Relaxed structures: CoRu3

In CoRu3, every Co atom was replaced by Fe or Ni. Each began in the structure of CoRu3, and the atoms and the lattice relaxed within its symmetry.

CoRu3 (C2/m), relaxed in r2SCAN:
{"group": "C2/m", "cell": {"a": 8.671, "b": 2.633, "c": 4.54, "beta": 99.85}, "sites": [["Co", "2a", 0, 0, 0], ["Ru", "2d", 0, 0.5, 0.5], ["Ru", "4i", 0.249, 0.5, 0.2424]]}

CoRu3 (C2/m), relaxed in PBEsol:
{"group": "C2/m", "cell": {"a": 8.64, "b": 2.622, "c": 4.521, "beta": 99.91}, "sites": [["Co", "2a", 0, 0, 0], ["Ru", "2d", 0, 0.5, 0.5], ["Ru", "4i", 0.2489, 0.5, 0.2432]]}

CoRu3 (C2/m), relaxed in HSE12s:
{"group": "C2/m", "cell": {"a": 8.652, "b": 2.622, "c": 4.479, "beta": 99.35}, "sites": [["Co", "2a", 0, 0, 0], ["Ru", "2d", 0, 0.5, 0.5], ["Ru", "4i", 0.2483, 0, 0.7543]]}

CoRu3 (C2/m), relaxed in HSE06:
{"group": "C2/m", "cell": {"a": 8.605, "b": 2.616, "c": 4.516, "beta": 99.59}, "sites": [["Co", "2a", 0, 0, 0], ["Ru", "2d", 0, 0.5, 0.5], ["Ru", "4i", 0.2498, 0, 0.7591]]}

FeRu3 (C2/m), spin-polarized, not the ground state, relaxed in PBEsol:
{"group": "C2/m", "cell": {"a": 8.669, "b": 2.633, "c": 4.534, "beta": 100.11}, "sites": [["Fe", "2a", 0, 0, 0], ["Ru", "2d", 0, 0.5, 0.5], ["Ru", "4i", 0.2486, 0.5, 0.2431]]}

FeRu3 (C2/m), spin-polarized, not the ground state, relaxed in HSE06:
{"group": "C2/m", "cell": {"a": 8.838, "b": 2.678, "c": 4.581, "beta": 99.56}, "sites": [["Fe", "2a", 0, 0, 0], ["Ru", "2d", 0, 0.5, 0.5], ["Ru", "4i", 0.2441, 0, 0.7393]]}

NiRu3 (C2/m), relaxed in PBEsol:
{"group": "C2/m", "cell": {"a": 8.698, "b": 2.633, "c": 4.513, "beta": 99.87}, "sites": [["Ni", "2a", 0, 0, 0], ["Ru", "2d", 0, 0.5, 0.5], ["Ru", "4i", 0.2491, 0, 0.7524]]}

NiRu3 (C2/m), relaxed in HSE12s:
{"group": "C2/m", "cell": {"a": 8.68, "b": 2.619, "c": 4.47, "beta": 99.55}, "sites": [["Ni", "2a", 0, 0, 0], ["Ru", "2d", 0, 0.5, 0.5], ["Ru", "4i", 0.2464, 0, 0.7514]]}

NiRu3 (C2/m), relaxed in HSE06:
{"group": "C2/m", "cell": {"a": 8.695, "b": 2.627, "c": 4.496, "beta": 99.6}, "sites": [["Ni", "2a", 0, 0, 0], ["Ru", "2d", 0, 0.5, 0.5], ["Ru", "4i", 0.2469, 0, 0.7525]]}
